Magnetic moments of Li6MnO4 (P42/nmc)

The starting structure is that of Li6ZnO4 (P42/nmc), with Zn replaced by Mn.

VASP relaxed the atoms and the lattice in PBE+U, with PBE PAW potentials (Li_sv, O, Mn_pv), a 520 eV cutoff, Gaussian smearing of 0.05 eV, U = 3.9 eV on Mn d and 4×4×5 k-points along the computed cell's own vectors. r2SCAN was run once at that geometry, with no U, from the same starting spins. The spins are collinear and spin–orbit coupling is left out, so no moment has an orbital part. An atom's moment is the part within a sphere round it, so the atoms' moments needn't add up to the cell's. In a test, such moments on V to Ni lay typically 0.2 to 0.4 μB from measured ordered moments. In a test, a search of spin orders like the one below ended with antiparallel spins for three in four known antiferromagnets, and with parallel ones for seven in eight ferromagnets.

Computing times, on virtual CPUs of a shared Intel Xeon server
Method | k-points | Work | Runs | Total CPU time
PBE+U (VASP) | 4×4×5 | 1 cell of 22 atoms, relaxed | 3 | 15 min
r2SCAN (VASP) | 4×4×5 | 1 cell of 22 atoms, fixed geometry | 1 | 22 min
A total includes any relaxation, mostly from another method's geometry, and further runs for band edges, spin states, other properties or references, whose cells and meshes can differ.

The PBE+U formation energy is against the pure elements, each relaxed by the same method but with no U on Mn. It includes the fitted corrections of Wang et al. (2021) that the Materials Project uses: −0.687 eV for each O and −1.668 eV for each Mn. In a test on known compounds, such values lay typically 0.05 eV per atom from measured enthalpies, and over 0.18 in one case of ten. It doesn't show whether the crystal is stable against other compounds.

Property | Method and value
Net spin moment of the 22-atom cell | PBE+U gives 10.00 μB, r2SCAN gives 10.00 μB
Formation energy | PBE+U gives −2.076 eV/atom
Volume | PBE+U gives 9.52 Å³ per atom

In PBE+U the state given has parallel spins, and a gap at the computed k-points. Its spins started with sizes of 5 μB on Mn. The crystal was first relaxed from a start with parallel spins, and one other pattern of signs was then tried at that geometry. The first state is the one given. The other had antiparallel spins that cancel, and lay within 1 meV per atom of Mn of it, above or below. So small a difference leaves the true order open. The relaxation kept the symmetry of the atoms and their starting spins. Any distortions of under 0.02 Å were then averaged out.

The crystal is tetragonal, P42/nmc (No. 137, origin choice 1), with a = 6.676 Å, c = 4.700 Å. These and the sites are of the conventional cell, and the computed one has 22 atoms.

Element | Site | Position | Spin moment in PBE+U (μB) | Spin moment in r2SCAN (μB)
Li | 4d | 1/2, 0, 0.0331 | 0.00 | 0.00
Li | 8f | 0.2152, 0.2152, 0 | 0.00 | 0.00
O | 8g | 0.2667, 0, 0.2744 | 0.04 | 0.07
Mn | 2b | 0, 0, 1/2 | 4.50 | 4.38